Relaxed structures: Ti6NiAs2

In Ti6NiAs2, every Ni atom was replaced by Pd, Pt or Au. Each began in the structure of Ti6NiAs2, and the atoms and the lattice relaxed within its symmetry.

Ti6NiAs2 (P-62m), relaxed in r2SCAN (our DFT code):
{"group": "P-62m", "cell": {"a": 6.93, "c": 3.363}, "sites": [["As", "2d", "1/3", "2/3", 0.5], ["Ni", "1a", 0, 0, 0], ["Ti", "3f", 0, 0.4091, 0], ["Ti", "3g", 0, 0.7508, 0.5]]}

Ti6NiAs2 (P-62m), relaxed in LDA (VASP):
{"group": "P-62m", "cell": {"a": 6.836, "c": 3.287}, "sites": [["As", "2d", "1/3", "2/3", 0.5], ["Ni", "1a", 0, 0, 0], ["Ti", "3f", 0, 0.4093, 0], ["Ti", "3g", 0, 0.7493, 0.5]]}

Ti6NiAs2 (P-62m), relaxed in r2SCAN+SOC (our DFT code):
{"group": "P-62m", "cell": {"a": 6.93, "c": 3.362}, "sites": [["As", "2d", "1/3", "2/3", 0.5], ["Ni", "1a", 0, 0, 0], ["Ti", "3f", 0, 0.4091, 0], ["Ti", "3g", 0, 0.7507, 0.5]]}

Ti6NiAs2 (P-62m), relaxed in SCAN+rVV10 (VASP):
{"group": "P-62m", "cell": {"a": 6.92, "c": 3.334}, "sites": [["As", "2d", "1/3", "2/3", 0.5], ["Ni", "1a", 0, 0, 0], ["Ti", "3f", 0, 0.4102, 0], ["Ti", "3g", 0, 0.7505, 0.5]]}

Ti6PdAs2 (P-62m), relaxed in PBEsol (our DFT code):
{"group": "P-62m", "cell": {"a": 7.001, "c": 3.352}, "sites": [["As", "2d", "1/3", "2/3", 0.5], ["Pd", "1a", 0, 0, 0], ["Ti", "3f", 0, 0.4131, 0], ["Ti", "3g", 0, 0.7355, 0.5]]}

Ti6PdAs2 (P-62m), relaxed in LDA (VASP):
{"group": "P-62m", "cell": {"a": 6.945, "c": 3.323}, "sites": [["As", "2d", "1/3", "2/3", 0.5], ["Pd", "1a", 0, 0, 0], ["Ti", "3f", 0, 0.4137, 0], ["Ti", "3g", 0, 0.7353, 0.5]]}

Ti6PdAs2 (P-62m), relaxed in r2SCAN+SOC (our DFT code):
{"group": "P-62m", "cell": {"a": 7.039, "c": 3.4}, "sites": [["As", "2d", "1/3", "2/3", 0.5], ["Pd", "1a", 0, 0, 0], ["Ti", "3f", 0, 0.4139, 0], ["Ti", "3g", 0, 0.7369, 0.5]]}

Ti6PdAs2 (P-62m), relaxed in HSE06 (our DFT code):
{"group": "P-62m", "cell": {"a": 7.018, "c": 3.376}, "sites": [["As", "2d", "1/3", "2/3", 0.5], ["Pd", "1a", 0, 0, 0], ["Ti", "3f", 0, 0.4141, 0], ["Ti", "3g", 0, 0.7363, 0.5]]}

Ti6PtAs2 (P-62m), relaxed in PBEsol (our DFT code):
{"group": "P-62m", "cell": {"a": 7.0, "c": 3.37}, "sites": [["As", "2d", "1/3", "2/3", 0.5], ["Pt", "1a", 0, 0, 0], ["Ti", "3f", 0, 0.4126, 0], ["Ti", "3g", 0, 0.7348, 0.5]]}

Ti6PtAs2 (P-62m), relaxed in LDA (VASP):
{"group": "P-62m", "cell": {"a": 6.948, "c": 3.344}, "sites": [["As", "2d", "1/3", "2/3", 0.5], ["Pt", "1a", 0, 0, 0], ["Ti", "3f", 0, 0.4133, 0], ["Ti", "3g", 0, 0.7343, 0.5]]}

Ti6PtAs2 (P-62m), relaxed in r2SCAN+SOC (our DFT code):
{"group": "P-62m", "cell": {"a": 7.029, "c": 3.424}, "sites": [["As", "2d", "1/3", "2/3", 0.5], ["Pt", "1a", 0, 0, 0], ["Ti", "3f", 0, 0.4134, 0], ["Ti", "3g", 0, 0.7368, 0.5]]}

Ti6PtAs2 (P-62m), relaxed in HSE06 (our DFT code):
{"group": "P-62m", "cell": {"a": 7.007, "c": 3.403}, "sites": [["As", "2d", "1/3", "2/3", 0.5], ["Pt", "1a", 0, 0, 0], ["Ti", "3f", 0, 0.4141, 0], ["Ti", "3g", 0, 0.736, 0.5]]}

Ti6AuAs2 (P-62m), relaxed in LDA (VASP):
{"group": "P-62m", "cell": {"a": 6.94, "c": 3.4}, "sites": [["As", "2d", "1/3", "2/3", 0.5], ["Au", "1a", 0, 0, 0], ["Ti", "3f", 0, 0.4137, 0], ["Ti", "3g", 0, 0.7299, 0.5]]}

Ti6AuAs2 (P-62m), relaxed in r2SCAN+SOC (our DFT code):
{"group": "P-62m", "cell": {"a": 7.02, "c": 3.484}, "sites": [["As", "2d", "1/3", "2/3", 0.5], ["Au", "1a", 0, 0, 0], ["Ti", "3f", 0, 0.4138, 0], ["Ti", "3g", 0, 0.7325, 0.5]]}

Ti6AuAs2 (P-62m), relaxed in SCAN+rVV10 (VASP):
{"group": "P-62m", "cell": {"a": 6.988, "c": 3.475}, "sites": [["As", "2d", "1/3", "2/3", 0.5], ["Au", "1a", 0, 0, 0], ["Ti", "3f", 0, 0.4123, 0], ["Ti", "3g", 0, 0.7335, 0.5]]}

Ti6AuAs2 (P-62m), relaxed in HSE06 (our DFT code):
{"group": "P-62m", "cell": {"a": 6.997, "c": 3.47}, "sites": [["As", "2d", "1/3", "2/3", 0.5], ["Au", "1a", 0, 0, 0], ["Ti", "3f", 0, 0.4147, 0], ["Ti", "3g", 0, 0.7314, 0.5]]}
